Crystal record: Pb5SSe4 (R-3m)

This crystal was built from Ge5SSe4 (R-3m; itself made from GeSe by substitution) by replacing Ge by Pb.

The geometry is from PBEsol (VASP, 500 eV cutoff) under symmetry constraints. Values from the machine-learned potential PET-OMat-S follow a separate relaxation.

Computing times, on virtual CPUs of a shared server
Method | k-points | One run
PBEsol (VASP) | 6×6×6 | 3.4 min on 2 CPUs
PET-OMat-S | n/a | under 1 s on 1 CPU
One run is the wall time to compute the 10-atom cell from scratch, at fixed geometry with those k-points, plus any analysis of its bands, orbitals and charges, which differs between methods.

Spin-orbit coupling is left out of the properties listed below, though the crystal holds Pb. The formation energy's elemental references include the S8 molecule.

Method | Band gap (eV) | Formation energy (eV/atom) | Volume per atom (Å³) | Bulk modulus (GPa)
PBEsol | 0.17 | −0.542 | 27.82 | n/a
PET-OMat-S | n/a | −0.562 | 29.41 | 45

The PBEsol gap is so narrow that the bands may be crossed or inverted. Local-orbital PBE in the program CP2K disagrees on the band gap, giving 0.45 eV.

At 0 K, PET-OMat-S finds no imaginary vibration in a supercell of 40 atoms.

Trigonal, R-3m (No. 166, hexagonal axes), with a = 4.286 Å, c = 52.479 Å
S 3b (0, 0, 1/2)
Pb 3a (0, 0, 0), 6c (0, 0, 0.4010), 6c (0, 0, 0.1979)
Se 6c (0, 0, 0.2995), 6c (0, 0, 0.1015)